Relaxed structures: TaW2Mo

In TaW2Mo, every Mo atom was replaced by Nb or Re. Each began in the structure of TaW2Mo, and the atoms and the lattice relaxed within its symmetry.

TaW2Mo (F-43m), relaxed in PBE+SOC (VASP):
{"group": "F-43m", "cell": {"a": 6.399}, "sites": [["Mo", "4a", 0, 0, 0], ["Ta", "4c", 0.25, 0.25, 0.25], ["W", "4b", 0, 0, 0.5], ["W", "4d", 0.25, 0.25, 0.75]]}

TaW2Nb (F-43m), relaxed in PBE+SOC (VASP):
{"group": "F-43m", "cell": {"a": 6.471}, "sites": [["Nb", "4a", 0, 0, 0], ["Ta", "4c", 0.25, 0.25, 0.25], ["W", "4b", 0, 0, 0.5], ["W", "4d", 0.25, 0.25, 0.75]]}

TaW2Re (F-43m), relaxed in PBE+SOC (VASP):
{"group": "F-43m", "cell": {"a": 6.373}, "sites": [["Re", "4a", 0, 0, 0], ["Ta", "4c", 0.25, 0.25, 0.25], ["W", "4b", 0, 0, 0.5], ["W", "4d", 0.25, 0.25, 0.75]]}

TaW2Re (F-43m), relaxed in r2SCAN (VASP):
{"group": "F-43m", "cell": {"a": 6.357}, "sites": [["Re", "4a", 0, 0, 0], ["Ta", "4c", 0.25, 0.25, 0.25], ["W", "4b", 0, 0, 0.5], ["W", "4d", 0.25, 0.25, 0.75]]}

TaW2Nb (F-43m), held on the lattice of TaW2Mo, relaxed in PBEsol (GPAW):
{"group": "F-43m", "cell": {"a": 6.348}, "sites": [["Nb", "4a", 0, 0, 0], ["Ta", "4c", 0.25, 0.25, 0.25], ["W", "4b", 0, 0, 0.5], ["W", "4d", 0.25, 0.25, 0.75]]}

TaW2Nb (F-43m), held on the lattice of TaW2Mo, relaxed in PBE+SOC (VASP):
{"group": "F-43m", "cell": {"a": 6.399}, "sites": [["Nb", "4a", 0, 0, 0], ["Ta", "4c", 0.25, 0.25, 0.25], ["W", "4b", 0, 0, 0.5], ["W", "4d", 0.25, 0.25, 0.75]]}

TaW2Nb (F-43m), held on the lattice of TaW2Mo, relaxed in r2SCAN (VASP):
{"group": "F-43m", "cell": {"a": 6.388}, "sites": [["Nb", "4a", 0, 0, 0], ["Ta", "4c", 0.25, 0.25, 0.25], ["W", "4b", 0, 0, 0.5], ["W", "4d", 0.25, 0.25, 0.75]]}
